Relaxed structures: MgLaPd2Ge2

Films of MgLaPd2Ge2 with (10-10) faces were cut to different thicknesses. Each has the bulk's composition, and bare surfaces. Indices refer to the conventional cell of the ordered crystal (P-3m1). The in-plane lattice was held at the bulk's, and all atoms relaxed.

MgLaPd2Ge2 (P-3m1), relaxed in PBEsol:
{"group": "P-3m1", "cell": {"a": 4.329, "c": 7.007}, "sites": [["Ge", "2d", "1/3", "2/3", 0.7277], ["La", "1a", 0, 0, 0], ["Mg", "1b", 0, 0, 0.5], ["Pd", "2d", "1/3", "2/3", 0.3459]]}

MgLaPd2Ge2 (P-3m1), relaxed in r2SCAN+SOC:
{"group": "P-3m1", "cell": {"a": 4.352, "c": 7.122}, "sites": [["Ge", "2d", "1/3", "2/3", 0.7235], ["La", "1a", 0, 0, 0], ["Mg", "1b", 0, 0, 0.5], ["Pd", "2d", "1/3", "2/3", 0.3448]]}

The (10-10) surface of MgLaPd2Ge2 (P-3m1), 3.7 Å film, relaxed in r2SCAN:
6
Lattice="4.3514 0 0 0 7.1239 0 0 0 15.4992" pbc="T T F"
Pd 0 2.545 6.484
Ge 0 5.062 6.672
La 2.176 0 7.75
Mg 2.176 3.562 7.75
Ge 0 2.062 8.827
Pd 0 4.579 9.015

The (10-10) surface of MgLaPd2Ge2 (P-3m1), 3.7 Å film, relaxed in PBEsol:
6
Lattice="4.3287 0 0 0 7.0066 0 0 0 15.4992" pbc="T T F"
Pd 0 2.423 6.514
Ge 0 4.955 6.619
La 2.164 0 7.75
Mg 2.164 3.503 7.75
Ge 0 2.052 8.88
Pd 0 4.584 8.985

The (10-10) surface of MgLaPd2Ge2 (P-3m1), 3.7 Å film, relaxed in r2SCAN+SOC:
6
Lattice="4.3514 0 0 0 7.1219 0 0 0 15.4992" pbc="T T F"
Pd 0 2.541 6.49
Ge 0 5.06 6.665
La 2.176 0 7.75
Mg 2.176 3.561 7.75
Ge 0 2.062 8.834
Pd 0 4.581 9.009

The (10-10) surface of MgLaPd2Ge2 (P-3m1), 7.5 Å film, relaxed in r2SCAN:
12
Lattice="4.3514 0 0 0 7.1239 0 0 0 19.2479" pbc="T T F"
Pd 0 2.529 6.618
Ge 0 5.037 6.596
La 2.176 7.119 7.559
Mg 2.176 3.66 7.737
Ge 0 1.953 8.939
Pd 0 4.904 9.121
Pd 2.176 2.22 10.127
Ge 2.176 5.171 10.309
Mg 0 3.464 11.511
La 0 0.004 11.689
Pd 2.176 4.595 12.63
Ge 2.176 2.087 12.652

The (10-10) surface of MgLaPd2Ge2 (P-3m1), 7.5 Å film, relaxed in PBEsol:
12
Lattice="4.3287 0 0 0 7.0066 0 0 0 19.2479" pbc="T T F"
Pd 0 2.428 6.636
Ge 0 4.934 6.575
La 2.164 0 7.583
Mg 2.164 3.568 7.73
Ge 0 1.891 8.971
Pd 0 4.804 9.097
Pd 2.164 2.203 10.151
Ge 2.164 5.115 10.277
Mg 0 3.439 11.518
La 0 0 11.665
Pd 2.164 4.579 12.612
Ge 2.164 2.072 12.673

The (10-10) surface of MgLaPd2Ge2 (P-3m1), 7.5 Å film, relaxed in r2SCAN+SOC:
12
Lattice="4.3514 0 0 0 7.1219 0 0 0 19.2479" pbc="T T F"
Pd 0 2.531 6.621
Ge 0 5.038 6.594
La 2.176 7.121 7.557
Mg 2.176 3.661 7.735
Ge 0 1.957 8.942
Pd 0 4.901 9.119
Pd 2.176 2.22 10.129
Ge 2.176 5.165 10.306
Mg 0 3.461 11.513
La 0 0.001 11.691
Pd 2.176 4.591 12.627
Ge 2.176 2.083 12.654

The (10-10) surface of MgLaPd2Ge2 (P-3m1), 11.2 Å film, relaxed in r2SCAN:
18
Lattice="4.3514 0 0 0 7.1239 0 0 0 22.9967" pbc="T T F"
Ge 0 5.015 6.581
Pd 0 2.514 6.669
Mg 2.176 3.652 7.674
La 2.176 7.118 7.671
Ge 0 1.961 9.002
Pd 0 4.76 9.1
Pd 2.176 2.451 10.214
Ge 2.176 5.198 10.243
La 0 0 11.498
Mg 0 3.562 11.498
Ge 2.176 1.926 12.754
Pd 2.176 4.673 12.783
Pd 0 2.364 13.897
Ge 0 5.163 13.995
La 2.176 0.006 15.326
Mg 2.176 3.472 15.323
Pd 0 4.61 16.328
Ge 0 2.109 16.416

The (10-10) surface of MgLaPd2Ge2 (P-3m1), 11.2 Å film, relaxed in PBEsol:
18
Lattice="4.3287 0 0 0 7.0066 0 0 0 22.9967" pbc="T T F"
Ge 0 4.93 6.584
Pd 0 2.43 6.682
La 2.164 0.006 7.704
Mg 2.164 3.576 7.676
Ge 0 1.905 9.024
Pd 0 4.664 9.099
Pd 2.164 2.422 10.227
Ge 2.164 5.138 10.246
La 0 0 11.498
Mg 0 3.503 11.498
Ge 2.164 1.869 12.751
Pd 2.164 4.584 12.77
Pd 0 2.342 13.898
Ge 0 5.101 13.973
Mg 2.164 3.431 15.321
La 2.164 7 15.293
Pd 0 4.576 16.314
Ge 0 2.077 16.412

The (10-10) surface of MgLaPd2Ge2 (P-3m1), 11.2 Å film, relaxed in r2SCAN+SOC:
18
Lattice="4.3514 0 0 0 7.1219 0 0 0 22.9967" pbc="T T F"
Ge 0 5.013 6.579
Pd 0 2.512 6.669
Mg 2.176 3.651 7.673
La 2.176 7.116 7.671
Ge 0 1.961 9.002
Pd 0 4.76 9.099
Pd 2.176 2.449 10.214
Ge 2.176 5.195 10.243
La 0 0 11.498
Mg 0 3.561 11.498
Ge 2.176 1.927 12.753
Pd 2.176 4.673 12.783
Pd 0 2.362 13.898
Ge 0 5.161 13.994
La 2.176 0.006 15.326
Mg 2.176 3.471 15.323
Pd 0 4.61 16.327
Ge 0 2.109 16.418

The (10-10) surface of MgLaPd2Ge2 (P-3m1), 15.0 Å film, relaxed in r2SCAN:
24
Lattice="4.3514 0 0 0 7.1239 0 0 0 26.7455" pbc="T T F"
Ge 0 5.078 6.581
Pd 0 2.572 6.654
La 2.176 0.043 7.637
Mg 2.176 3.693 7.7
Ge 0 1.985 8.981
Pd 0 4.855 9.084
Pd 2.176 2.403 10.217
Ge 2.176 5.178 10.244
La 0 0.016 11.518
Mg 0 3.559 11.481
Ge 2.176 1.978 12.747
Pd 2.176 4.669 12.756
Pd 0 2.455 13.99
Ge 0 5.146 13.999
La 2.176 7.108 15.228
Mg 2.176 3.565 15.264
Ge 0 1.946 16.502
Pd 0 4.721 16.528
Pd 2.176 2.269 17.662
Ge 2.176 5.139 17.765
Mg 0 3.431 19.045
La 0 7.081 19.109
Pd 2.176 4.552 20.092
Ge 2.176 2.046 20.164

The (10-10) surface of MgLaPd2Ge2 (P-3m1), 15.0 Å film, relaxed in PBEsol:
24
Lattice="4.3287 0 0 0 7.0066 0 0 0 26.7455" pbc="T T F"
Ge 0 4.98 6.587
Pd 0 2.477 6.678
La 2.164 0.047 7.678
Mg 2.164 3.609 7.705
Ge 0 1.925 9.016
Pd 0 4.745 9.089
Pd 2.164 2.373 10.236
Ge 2.164 5.117 10.248
La 0 0.01 11.528
Mg 0 3.502 11.5
Ge 2.164 1.922 12.749
Pd 2.164 4.61 12.751
Pd 0 2.396 13.995
Ge 0 5.084 13.996
Mg 2.164 3.504 15.245
La 2.164 6.997 15.218
Ge 0 1.89 16.497
Pd 0 4.634 16.509
Pd 2.164 2.262 17.656
Ge 2.164 5.081 17.73
Mg 0 3.398 19.04
La 0 6.96 19.068
Pd 2.164 4.53 20.068
Ge 2.164 2.027 20.158

The (10-10) surface of MgLaPd2Ge2 (P-3m1), 15.0 Å film, relaxed in r2SCAN+SOC:
24
Lattice="4.3514 0 0 0 7.1219 0 0 0 26.7455" pbc="T T F"
Ge 0 5.076 6.579
Pd 0 2.572 6.654
La 2.176 0.044 7.637
Mg 2.176 3.693 7.702
Ge 0 1.984 8.981
Pd 0 4.857 9.083
Pd 2.176 2.4 10.218
Ge 2.176 5.175 10.244
La 0 0.015 11.517
Mg 0 3.558 11.48
Ge 2.176 1.976 12.748
Pd 2.176 4.668 12.757
Pd 0 2.454 13.989
Ge 0 5.146 13.998
La 2.176 7.106 15.228
Mg 2.176 3.564 15.265
Ge 0 1.947 16.501
Pd 0 4.722 16.527
Pd 2.176 2.265 17.662
Ge 2.176 5.137 17.764
Mg 0 3.429 19.043
La 0 7.077 19.109
Pd 2.176 4.55 20.091
Ge 2.176 2.046 20.166
